Li2PdS2 (Immm)

Li2PdS2 was built from Li2PdO2 (Immm) by replacing O by S.

The geometry is from PBE (VASP, 520 eV cutoff) under symmetry constraints. Single-point runs followed with the hybrid r2SCAN0 (our DFT code). Values from r2SCAN (our DFT code) and PBEsol (Quantum ESPRESSO) follow a separate relaxation.

Computing times, on virtual CPUs of a shared Intel Xeon (Granite Rapids) server
Method | k-points | One run
PBE (VASP) | 7×7×7 | not given
PBEsol (Quantum ESPRESSO) | 7×7×7 | not given
r2SCAN (our DFT code) | 7×7×7 | 15 s on 1 CPU
r2SCAN0 (our DFT code) | 4×4×4 | 2.8 min on 1 CPU
One run is the wall time to compute the 5-atom cell from scratch, at fixed geometry with those k-points, plus any analysis of its bands, orbitals and charges, which differs between methods.

The r2SCAN0 k-mesh misses a band edge, which was reached by a step of 0.18 eV along the PBE bands. The formation energy's elemental references include the S8 molecule. In PBE, the conduction edge lies off the points of symmetry and was only roughly located, which at times puts the electron mass 10% or more off.

The crystal is orthorhombic (Immm). Its primitive cell in POSCAR format:
Li2PdS2
1.0
0 0 -3.571
0 -4.6533 0
-5.5596 2.3266 1.7855
Li S Pd
2 2 1
Direct
0.3052 0.3052 0.6105
0.6948 0.6948 0.3895
0.3607 0.8607 0.7215
0.6393 0.1393 0.2785
0 0 0

Li has 4 S at 2.41 to 2.57 Å; Pd has 4 S at 2.36 Å.

Property | PBE | r2SCAN0 | r2SCAN | PBEsol
Band gap (eV) | 0.59 | 2.70 | 0.86 | 0.60
Formation energy (eV/atom) | −0.887 | n/a | −1.018 | −0.894
Volume per atom (Å³) | 18.48 | n/a | 18.31 | 17.85
Mean static permittivity | 16.6 | n/a | n/a | n/a
Harmonic-mean electron mass (m_e) | 0.393 | n/a | 0.420 | 0.382
Long-wavelength refractive index | 2.75 | n/a | n/a | n/a
Highest TO phonon at Γ (cm⁻¹) | 459 | n/a | 466 | n/a

In PBE the gap is indirect; the valence edge is mainly Pd d and S p.

At 0 K, PBE finds almost no stiffness against one strain.